Relaxed structures: Pb6Sn2Se7Te

In Pb6Sn2Se7Te, every Pb atom was replaced by Ge, Cd or Hg. Each began in the structure of Pb6Sn2Se7Te, and the atoms and the lattice relaxed within its symmetry.

Pb6Sn2Se7Te (Pm), relaxed in LDA (CP2K):
{"group": "Pm", "cell": {"a": 10.428, "b": 4.257, "c": 10.438, "beta": 109.43}, "sites": [["Pb", "1a", 0.0028, 0, 0.9971], ["Pb", "1a", 0.4901, 0, 0.5089], ["Pb", "1a", 0.7576, 0, 0.2413], ["Pb", "1b", 0.1244, 0.5, 0.3744], ["Pb", "1b", 0.3704, 0.5, 0.1172], ["Pb", "1b", 0.8797, 0.5, 0.6326], ["Se", "1a", 0.0029, 0, 0.5036], ["Se", "1a", 0.2502, 0, 0.25], ["Se", "1a", 0.5018, 0, 0.9957], ["Se", "1a", 0.7465, 0, 0.7533], ["Se", "1b", 0.1283, 0.5, 0.8722], ["Se", "1b", 0.3698, 0.5, 0.6351], ["Se", "1b", 0.8782, 0.5, 0.1175], ["Sn", "1a", 0.2479, 0, 0.7502], ["Sn", "1b", 0.6246, 0.5, 0.8749], ["Te", "1b", 0.6247, 0.5, 0.3759]]}

Ge6Sn2Se7Te (Pm), relaxed in LDA (CP2K):
{"group": "Pm", "cell": {"a": 9.786, "b": 3.989, "c": 10.097, "beta": 109.88}, "sites": [["Ge", "1a", 0.2418, 0, 0.7434], ["Ge", "1a", 0.4922, 0, 0.4749], ["Ge", "1a", 0.9992, 0, 0.9881], ["Ge", "1b", 0.1286, 0.5, 0.3554], ["Ge", "1b", 0.3709, 0.5, 0.106], ["Ge", "1b", 0.6337, 0.5, 0.8749], ["Se", "1a", 0.0111, 0, 0.5099], ["Se", "1a", 0.2529, 0, 0.2626], ["Se", "1a", 0.4887, 0, 0.0073], ["Se", "1a", 0.7497, 0, 0.7767], ["Se", "1b", 0.1245, 0.5, 0.8929], ["Se", "1b", 0.6144, 0.5, 0.381], ["Se", "1b", 0.8888, 0.5, 0.1331], ["Sn", "1a", 0.7493, 0, 0.2382], ["Sn", "1b", 0.8755, 0.5, 0.6163], ["Te", "1b", 0.3785, 0.5, 0.6396]]}

Cd6Sn2Se7Te (Pm), relaxed in LDA (CP2K):
{"group": "Pm", "cell": {"a": 9.841, "b": 4.068, "c": 9.889, "beta": 109.44}, "sites": [["Cd", "1a", 0.0029, 0, 0.9983], ["Cd", "1a", 0.2429, 0, 0.7574], ["Cd", "1a", 0.5034, 0, 0.4941], ["Cd", "1b", 0.1234, 0.5, 0.3653], ["Cd", "1b", 0.374, 0.5, 0.1259], ["Cd", "1b", 0.6272, 0.5, 0.8838], ["Se", "1a", 0.0065, 0, 0.4975], ["Se", "1a", 0.2447, 0, 0.2428], ["Se", "1a", 0.4941, 0, 0.9979], ["Se", "1a", 0.751, 0, 0.7609], ["Se", "1b", 0.1302, 0.5, 0.882], ["Se", "1b", 0.6172, 0.5, 0.3742], ["Se", "1b", 0.8791, 0.5, 0.12], ["Sn", "1a", 0.7502, 0, 0.2458], ["Sn", "1b", 0.8769, 0.5, 0.6296], ["Te", "1b", 0.3763, 0.5, 0.6245]]}

Hg6Sn2Se7Te (Pm), unstable to distortion according to a learned potential, relaxed in LDA (CP2K):
{"group": "Pm", "cell": {"a": 9.894, "b": 4.067, "c": 9.906, "beta": 109.58}, "sites": [["Hg", "1a", 0.4949, 0, 0.5024], ["Hg", "1a", 0.7571, 0, 0.2445], ["Hg", "1a", 0.9971, 0, 0.0038], ["Hg", "1b", 0.1251, 0.5, 0.3738], ["Hg", "1b", 0.3639, 0.5, 0.1251], ["Hg", "1b", 0.8847, 0.5, 0.6256], ["Se", "1a", 0.0074, 0, 0.5005], ["Se", "1a", 0.2393, 0, 0.2454], ["Se", "1a", 0.4981, 0, 0.9942], ["Se", "1a", 0.755, 0, 0.757], ["Se", "1b", 0.1268, 0.5, 0.8734], ["Se", "1b", 0.3771, 0.5, 0.6293], ["Se", "1b", 0.8721, 0.5, 0.1238], ["Sn", "1a", 0.2477, 0, 0.7499], ["Sn", "1b", 0.6286, 0.5, 0.8769], ["Te", "1b", 0.6252, 0.5, 0.3744]]}

Hg6Sn2Se7Te (Pm), held on the lattice of Pb6Sn2Se7Te, relaxed in PBEsol (VASP):
{"group": "Pm", "cell": {"a": 10.58, "b": 4.318, "c": 10.588, "beta": 109.43}, "sites": [["Hg", "1a", 0.4629, 0, 0.4508], ["Hg", "1a", 0.7441, 0, 0.2699], ["Hg", "1a", 0.9526, 0, 0.0424], ["Hg", "1b", 0.1094, 0.5, 0.4437], ["Hg", "1b", 0.3077, 0.5, 0.1333], ["Hg", "1b", 0.9651, 0.5, 0.7792], ["Se", "1a", 0.1969, 0, 0.2069], ["Se", "1a", 0.5172, 0, 0.95], ["Se", "1a", 0.8215, 0, 0.7766], ["Se", "1a", 0.9844, 0, 0.475], ["Se", "1b", 0.2231, 0.5, 0.8618], ["Se", "1b", 0.3757, 0.5, 0.5711], ["Se", "1b", 0.8283, 0.5, 0.1195], ["Sn", "1a", 0.2978, 0, 0.7304], ["Sn", "1b", 0.6395, 0.5, 0.8689], ["Te", "1b", 0.5737, 0.5, 0.3204]]}

Hg6Sn2Se7Te (Pm), held on the lattice of Pb6Sn2Se7Te, relaxed in LDA (CP2K):
{"group": "Pm", "cell": {"a": 10.43, "b": 4.259, "c": 10.44, "beta": 109.44}, "sites": [["Hg", "1a", 0.4763, 0, 0.4658], ["Hg", "1a", 0.7528, 0, 0.2669], ["Hg", "1a", 0.9556, 0, 0.0266], ["Hg", "1b", 0.1097, 0.5, 0.4214], ["Hg", "1b", 0.3145, 0.5, 0.1412], ["Hg", "1b", 0.9524, 0.5, 0.7601], ["Se", "1a", 0.1925, 0, 0.2112], ["Se", "1a", 0.5102, 0, 0.9581], ["Se", "1a", 0.8064, 0, 0.7647], ["Se", "1a", 0.9924, 0, 0.481], ["Se", "1b", 0.2134, 0.5, 0.8647], ["Se", "1b", 0.378, 0.5, 0.5772], ["Se", "1b", 0.8388, 0.5, 0.1233], ["Sn", "1a", 0.29, 0, 0.7323], ["Sn", "1b", 0.6343, 0.5, 0.8765], ["Te", "1b", 0.5827, 0.5, 0.3292]]}
